Relaxed structures: CuGaS2

Biaxial strain was applied to CuGaS2 in the (0001) plane. Positive strain is tensile. The atoms and the rest of the lattice relaxed, so that the only stress is the imposed one.

CuGaS2 (P3m1), relaxed in PBEsol (Quantum ESPRESSO) (doubtful):
{"group": "P3m1", "cell": {"a": 3.726, "c": 6.132}, "sites": [["Cu", "1a", 0, 0, 0.9889], ["Ga", "1b", "1/3", "2/3", 0.5267], ["S", "1a", 0, 0, 0.3593], ["S", "1b", "1/3", "2/3", 0.8857]]}

CuGaS2 (P3m1), -1% biaxial strain in the (0001) plane, relaxed in PBEsol (Quantum ESPRESSO) (doubtful):
{"group": "P3m1", "cell": {"a": 3.689, "c": 6.169}, "sites": [["Cu", "1a", 0, 0, 0.9919], ["Ga", "1b", "1/3", "2/3", 0.5273], ["S", "1a", 0, 0, 0.358], ["S", "1b", "1/3", "2/3", 0.8834]]}

CuGaS2 (P3m1), -2% biaxial strain in the (0001) plane, relaxed in PBEsol (Quantum ESPRESSO) (doubtful):
{"group": "P3m1", "cell": {"a": 3.652, "c": 6.209}, "sites": [["Cu", "1a", 0, 0, 0.9951], ["Ga", "1b", "1/3", "2/3", 0.5278], ["S", "1a", 0, 0, 0.3567], ["S", "1b", "1/3", "2/3", 0.881]]}

CuGaS2 (P3m1), -3% biaxial strain in the (0001) plane, relaxed in PBEsol (Quantum ESPRESSO) (doubtful):
{"group": "P3m1", "cell": {"a": 3.614, "c": 6.249}, "sites": [["Cu", "1a", 0, 0, 0.9984], ["Ga", "1b", "1/3", "2/3", 0.5282], ["S", "1a", 0, 0, 0.3554], ["S", "1b", "1/3", "2/3", 0.8785]]}

CuGaS2 (P3m1), -3% biaxial strain in the (0001) plane, other dimensions held, relaxed in PBEsol (Quantum ESPRESSO) (doubtful):
{"group": "P3m1", "cell": {"a": 3.614, "c": 6.132}, "sites": [["Cu", "1a", 0, 0, 0.9958], ["Ga", "1b", "1/3", "2/3", 0.5271], ["S", "1a", 0, 0, 0.3561], ["S", "1b", "1/3", "2/3", 0.8816]]}
